Relaxed structures: Eu2Pd4AsP3

In Eu2Pd4AsP3, every Pd atom was replaced by Fe, Co or Rh. Each began in the structure of Eu2Pd4AsP3, and the atoms and the lattice relaxed within its symmetry.

Eu2Pd4AsP3 (Amm2), spin-polarized, relaxed in PBEsol:
{"group": "Amm2", "cell": {"a": 5.898, "b": 5.867, "c": 9.863}, "sites": [["As", "2b", 0.5, 0, 0.1122], ["Eu", "2a", 0, 0, 0.0006], ["Eu", "2b", 0.5, 0, 0.4995], ["P", "2a", 0, 0, 0.3875], ["P", "2a", 0, 0, 0.6124], ["P", "2b", 0.5, 0, 0.8747], ["Pd", "8f", 0.2412, 0.2449, 0.7533]]}

Eu2Pd4AsP3 (Amm2), spin-polarized, relaxed in r2SCAN:
{"group": "Amm2", "cell": {"a": 5.992, "b": 5.958, "c": 9.9}, "sites": [["As", "2b", 0.5, 0, 0.1124], ["Eu", "2a", 0, 0, 0.001], ["Eu", "2b", 0.5, 0, 0.4991], ["P", "2a", 0, 0, 0.3876], ["P", "2a", 0, 0, 0.6113], ["P", "2b", 0.5, 0, 0.8752], ["Pd", "8f", 0.2402, 0.2433, 0.7533]]}

Eu2Pd4AsP3 (Amm2), spin-polarized, relaxed in HSEsol:
{"group": "Amm2", "cell": {"a": 5.962, "b": 5.927, "c": 9.731}, "sites": [["As", "2b", 0.5, 0, 0.1142], ["Eu", "2a", 0, 0, 0.0013], ["Eu", "2b", 0.5, 0, 0.4988], ["P", "2a", 0, 0, 0.3868], ["P", "2a", 0, 0, 0.6125], ["P", "2b", 0.5, 0, 0.8757], ["Pd", "8f", 0.2405, 0.2425, 0.7527]]}

Eu2Pd4AsP3 (Amm2), spin-polarized, relaxed in HSE06:
{"group": "Amm2", "cell": {"a": 6.037, "b": 5.999, "c": 9.801}, "sites": [["As", "2b", 0.5, 0, 0.1143], ["Eu", "2a", 0, 0, 0.0016], ["Eu", "2b", 0.5, 0, 0.4985], ["P", "2a", 0, 0, 0.3871], ["P", "2a", 0, 0, 0.6122], ["P", "2b", 0.5, 0, 0.8757], ["Pd", "8f", 0.24, 0.2417, 0.7527]]}

Eu2Fe4AsP3 (Amm2), spin-polarized, relaxed in HSEsol:
{"group": "Amm2", "cell": {"a": 5.383, "b": 5.381, "c": 10.444}, "sites": [["As", "2b", 0.5, 0, 0.1412], ["Eu", "2a", 0, 0, 0.9991], ["Eu", "2b", 0.5, 0, 0.4981], ["Fe", "8f", 0.2468, 0.2469, 0.7532], ["P", "2a", 0, 0, 0.3476], ["P", "2a", 0, 0, 0.6563], ["P", "2b", 0.5, 0, 0.845]]}

Eu2Co4AsP3 (Amm2), spin-polarized, relaxed in r2SCAN (doubtful: it relaxed to a cell whose proportions differ from the given one's by over 8%):
{"group": "Amm2", "cell": {"a": 5.444, "b": 5.438, "c": 10.642}, "sites": [["As", "2b", 0.5, 0, 0.1361], ["Co", "8f", 0.2454, 0.246, 0.7532], ["Eu", "2a", 0, 0, 0.9988], ["Eu", "2b", 0.5, 0, 0.4984], ["P", "2a", 0, 0, 0.3537], ["P", "2a", 0, 0, 0.6491], ["P", "2b", 0.5, 0, 0.8512]]}

Eu2Co4AsP3 (Amm2), spin-polarized, relaxed in HSEsol:
{"group": "Amm2", "cell": {"a": 5.532, "b": 5.531, "c": 9.756}, "sites": [["As", "2b", 0.5, 0, 0.1348], ["Co", "8f", 0.2438, 0.2438, 0.7529], ["Eu", "2a", 0, 0, 0.0002], ["Eu", "2b", 0.5, 0, 0.4988], ["P", "2a", 0, 0, 0.3561], ["P", "2a", 0, 0, 0.645], ["P", "2b", 0.5, 0, 0.8536]]}

Eu2Co4AsP3 (Amm2), spin-polarized, relaxed in HSE06:
{"group": "Amm2", "cell": {"a": 5.592, "b": 5.588, "c": 9.996}, "sites": [["As", "2b", 0.5, 0, 0.1368], ["Co", "8f", 0.2441, 0.2435, 0.7529], ["Eu", "2a", 0, 0, 0.0001], ["Eu", "2b", 0.5, 0, 0.499], ["P", "2a", 0, 0, 0.3518], ["P", "2a", 0, 0, 0.6495], ["P", "2b", 0.5, 0, 0.851]]}

Eu2Rh4AsP3 (Amm2), spin-polarized, relaxed in r2SCAN:
{"group": "Amm2", "cell": {"a": 5.719, "b": 5.712, "c": 10.12}, "sites": [["As", "2b", 0.5, 0, 0.111], ["Eu", "2a", 0, 0, 0.9992], ["Eu", "2b", 0.5, 0, 0.5], ["P", "2a", 0, 0, 0.3866], ["P", "2a", 0, 0, 0.617], ["P", "2b", 0.5, 0, 0.871], ["Rh", "8f", 0.2446, 0.2476, 0.7538]]}

Eu2Rh4AsP3 (Amm2), spin-polarized, relaxed in HSEsol:
{"group": "Amm2", "cell": {"a": 5.656, "b": 5.651, "c": 10.038}, "sites": [["As", "2b", 0.5, 0, 0.1127], ["Eu", "2a", 0, 0, 0.9993], ["Eu", "2b", 0.5, 0, 0.4997], ["P", "2a", 0, 0, 0.385], ["P", "2a", 0, 0, 0.619], ["P", "2b", 0.5, 0, 0.8712], ["Rh", "8f", 0.2453, 0.2478, 0.7532]]}

Eu2Fe4AsP3 (Amm2), held on the lattice of Eu2Pd4AsP3, spin-polarized, relaxed in PBEsol:
{"group": "Amm2", "cell": {"a": 5.898, "b": 5.867, "c": 9.863}, "sites": [["As", "2b", 0.5, 0, 0.1383], ["Eu", "2a", 0, 0, 0.001], ["Eu", "2b", 0.5, 0, 0.4992], ["Fe", "8f", 0.2433, 0.2436, 0.753], ["P", "2a", 0, 0, 0.351], ["P", "2a", 0, 0, 0.6514], ["P", "2b", 0.5, 0, 0.8472]]}

Eu2Fe4AsP3 (Amm2), held on the lattice of Eu2Pd4AsP3, spin-polarized, relaxed in r2SCAN (doubtful):
{"group": "Amm2", "cell": {"a": 5.993, "b": 5.959, "c": 9.898}, "sites": [["As", "2b", 0.5, 0, 0.1308], ["Eu", "2a", 0, 0, 0.0035], ["Eu", "2b", 0.5, 0, 0.4976], ["Fe", "8f", 0.2422, 0.2403, 0.7529], ["P", "2a", 0, 0, 0.3408], ["P", "2a", 0, 0, 0.6593], ["P", "2b", 0.5, 0, 0.8563]]}

Eu2Fe4AsP3 (Amm2), held on the lattice of Eu2Pd4AsP3, spin-polarized, relaxed in HSEsol (doubtful):
{"group": "Amm2", "cell": {"a": 5.964, "b": 5.927, "c": 9.729}, "sites": [["As", "2b", 0.5, 0, 0.1215], ["Eu", "2a", 0, 0, 0.0028], ["Eu", "2b", 0.5, 0, 0.4983], ["Fe", "8f", 0.2452, 0.2439, 0.7524], ["P", "2a", 0, 0, 0.3521], ["P", "2a", 0, 0, 0.6487], ["P", "2b", 0.5, 0, 0.8671]]}

Eu2Fe4AsP3 (Amm2), held on the lattice of Eu2Pd4AsP3, spin-polarized, relaxed in HSE06 (doubtful):
{"group": "Amm2", "cell": {"a": 6.037, "b": 6.0, "c": 9.799}, "sites": [["As", "2b", 0.5, 0, 0.1273], ["Eu", "2a", 0, 0, 0.0047], ["Eu", "2b", 0.5, 0, 0.4966], ["Fe", "8f", 0.2363, 0.2344, 0.7522], ["P", "2a", 0, 0, 0.3757], ["P", "2a", 0, 0, 0.6151], ["P", "2b", 0.5, 0, 0.8718]]}
